Relaxed structures: HgZnTe2

In HgZnTe2, every Hg atom was replaced by Mg or Cd. Each began in the structure of HgZnTe2, and the atoms and the lattice relaxed within its symmetry.

MgZnTe2 (P-4m2), relaxed in LDA (VASP):
{"group": "P-4m2", "cell": {"a": 4.358, "c": 6.265}, "sites": [["Mg", "1d", 0, 0, 0.5], ["Te", "2g", 0, 0.5, 0.767], ["Zn", "1b", 0.5, 0.5, 0]]}

CdZnTe2 (P-4m2), held on the lattice of HgZnTe2, relaxed in PBEsol (Quantum ESPRESSO):
{"group": "P-4m2", "cell": {"a": 4.443, "c": 6.32}, "sites": [["Cd", "1d", 0, 0, 0.5], ["Te", "2g", 0, 0.5, 0.7701], ["Zn", "1b", 0.5, 0.5, 0]]}

CdZnTe2 (P-4m2), held on the lattice of HgZnTe2, relaxed in LDA (VASP):
{"group": "P-4m2", "cell": {"a": 4.398, "c": 6.242}, "sites": [["Cd", "1d", 0, 0, 0.5], ["Te", "2g", 0, 0.5, 0.7701], ["Zn", "1b", 0.5, 0.5, 0]]}
